Relaxed structures: W2SSe3

Shear strain was applied to W2SSe3 between [010] and [100]. The strain is the decrease of the right angle between them, in hundredths of a radian. Indices refer to the conventional cell of the ordered crystal (C2/m). On the hexagonal axes of the simpler crystal in which S and Se aren't told apart, [010] is of the type <11-20> and [100] is of the type <10-12>. Only the atoms relaxed in the strained cells.

W2SSe3 (C2/m), +1.5% shear strain between [010] and [100], relaxed in r2SCAN+D3(BJ) (VASP):
{"group": "P-1", "cell": {"a": 3.266, "b": 5.654, "c": 13.321, "alpha": 101.81, "beta": 96.18, "gamma": 90.18}, "sites": [["S", "2i", 0.1768, 0.8459, 0.3709], ["Se", "2i", 0.0666, 0.7259, 0.1227], ["Se", "2i", 0.3172, 0.6494, 0.6167], ["Se", "2i", 0.4321, 0.7736, 0.8745], ["W", "2i", 0.1255, 0.4591, 0.2541], ["W", "2i", 0.3748, 0.048, 0.7462]]}

W2SSe3 (C2/m), +1.5% shear strain between [010] and [100], relaxed in rev-vdW-DF2 (VASP):
{"group": "P-1", "cell": {"a": 3.269, "b": 5.658, "c": 13.337, "alpha": 101.76, "beta": 96.18, "gamma": 90.18}, "sites": [["S", "2i", 0.1774, 0.846, 0.372], ["Se", "2i", 0.0661, 0.7252, 0.1211], ["Se", "2i", 0.3164, 0.6493, 0.6152], ["Se", "2i", 0.4325, 0.7744, 0.8761], ["W", "2i", 0.1257, 0.4588, 0.254], ["W", "2i", 0.3746, 0.0482, 0.7462]]}

W2SSe3 (C2/m), +3% shear strain between [010] and [100], relaxed in r2SCAN+D3(BJ) (VASP):
{"group": "P-1", "cell": {"a": 3.266, "b": 5.654, "c": 13.298, "alpha": 101.81, "beta": 95.33, "gamma": 90.35}, "sites": [["S", "2i", 0.1675, 0.8436, 0.3709], ["Se", "2i", 0.0714, 0.7236, 0.1226], ["Se", "2i", 0.3267, 0.6518, 0.6167], ["Se", "2i", 0.4272, 0.7759, 0.8746], ["W", "2i", 0.1234, 0.4567, 0.254], ["W", "2i", 0.377, 0.0503, 0.7462]]}

W2SSe3 (C2/m), +3% shear strain between [010] and [100], relaxed in rev-vdW-DF2 (VASP):
{"group": "P-1", "cell": {"a": 3.269, "b": 5.658, "c": 13.314, "alpha": 101.76, "beta": 95.33, "gamma": 90.35}, "sites": [["S", "2i", 0.1673, 0.8438, 0.3719], ["Se", "2i", 0.0702, 0.723, 0.121], ["Se", "2i", 0.3267, 0.6516, 0.6153], ["Se", "2i", 0.4284, 0.7765, 0.8762], ["W", "2i", 0.1229, 0.4566, 0.2539], ["W", "2i", 0.3776, 0.0504, 0.7463]]}

W2SSe3 (C2/m), +4.5% shear strain between [010] and [100], relaxed in r2SCAN+D3(BJ) (VASP):
{"group": "P-1", "cell": {"a": 3.267, "b": 5.654, "c": 13.275, "alpha": 101.81, "beta": 94.48, "gamma": 90.53}, "sites": [["S", "2i", 0.1571, 0.8404, 0.3709], ["Se", "2i", 0.0751, 0.7206, 0.1225], ["Se", "2i", 0.3374, 0.655, 0.6167], ["Se", "2i", 0.4236, 0.7789, 0.8747], ["W", "2i", 0.1202, 0.4537, 0.254], ["W", "2i", 0.3804, 0.0534, 0.7463]]}

W2SSe3 (C2/m), +4.5% shear strain between [010] and [100], relaxed in rev-vdW-DF2 (VASP):
{"group": "P-1", "cell": {"a": 3.269, "b": 5.658, "c": 13.292, "alpha": 101.76, "beta": 94.48, "gamma": 90.53}, "sites": [["S", "2i", 0.1569, 0.8407, 0.3719], ["Se", "2i", 0.0741, 0.7201, 0.121], ["Se", "2i", 0.3374, 0.6547, 0.6154], ["Se", "2i", 0.4246, 0.7794, 0.8763], ["W", "2i", 0.1198, 0.4536, 0.2539], ["W", "2i", 0.3808, 0.0534, 0.7464]]}
